Relaxed structures: CaHfO2F2

Films of CaHfO2F2 with (11-20) faces were cut to different thicknesses. Each has the bulk's composition, and bare surfaces. Indices refer to the conventional cell of the ordered crystal (R3m). The in-plane lattice was held at the bulk's, and all atoms relaxed.

CaHfO2F2 (R3m), relaxed in PBEsol (VASP):
{"group": "R3m", "cell": {"a": 3.668, "c": 18.535}, "sites": [["Ca", "3a", 0, 0, 0.2545], ["F", "3a", 0, 0, 0.1193], ["F", "3a", 0, 0, 0.8603], ["Hf", "3a", 0, 0, 0.7392], ["O", "3a", 0, 0, 0.3922], ["O", "3a", 0, 0, 0.6345]]}

The (11-20) surface of CaHfO2F2 (R3m), 3.7 Å film, relaxed in PBEsol (VASP):
12
Lattice="6.5313 0.0058 0 -2.0656 6.0084 0 0 0 14.8386" pbc="T T F"
F 3.67 2.723 6.124
O 5.132 0.504 6.303
Ca 0.903 1.28 6.539
O -1.251 5.085 6.641
F 1.499 3.828 6.774
Hf 3.444 4.623 7.035
Hf 4.477 1.618 7.803
F 2.531 0.824 8.064
O -0.218 2.081 8.197
Ca -0.13 4.285 8.3
O 4.099 3.508 8.535
F 2.638 5.727 8.715

The (11-20) surface of CaHfO2F2 (R3m), 5.5 Å film, relaxed in PBEsol (VASP):
18
Lattice="6.5313 0.0058 0 -2.0656 6.0084 0 0 0 16.6773" pbc="T T F"
F 3.578 3.939 4.785
Ca 0.862 1.243 6.541
F 1.709 3.325 6.526
O 5.099 0.514 6.569
Hf 3.485 4.544 6.599
O -1.193 5.055 6.68
F 2.471 0.9 8.339
Hf 4.584 1.336 8.339
O -0.117 2.038 8.339
O 3.942 3.281 8.339
Ca 0.039 4.26 8.339
F 2.193 5.073 8.339
O -1.193 5.055 9.997
O 5.099 0.514 10.109
Ca 0.862 1.243 10.136
Hf 3.485 4.544 10.078
F 1.709 3.325 10.152
F 3.578 3.939 11.892

The (11-20) surface of CaHfO2F2 (R3m), 7.4 Å film, relaxed in PBEsol (VASP):
24
Lattice="6.5313 0.0058 0 -2.0656 6.0084 0 0 0 18.5159" pbc="T T F"
F 1.705 3.673 6.076
F 4.024 2.64 6.268
Ca 0.773 1.385 6.444
O -1.295 5.132 6.431
O 5.147 0.496 6.733
Hf 3.437 4.542 6.835
F 2.503 0.959 7.833
Hf 4.54 1.665 8.195
O -0.113 2.333 8.265
Ca -0.13 4.601 8.26
F 2.08 4.952 8.477
O 4.121 3.709 8.561
O 5.154 0.705 9.955
F 3.113 1.948 10.039
Ca 0.903 1.597 10.256
Hf 3.508 4.669 10.321
O -1.146 5.337 10.251
F 1.47 3.963 10.683
Hf 4.47 1.538 11.681
O 4.114 3.5 11.783
O -0.262 2.127 12.085
Ca -0.259 4.389 12.072
F 2.991 5.644 12.248
F 2.738 0.669 12.44
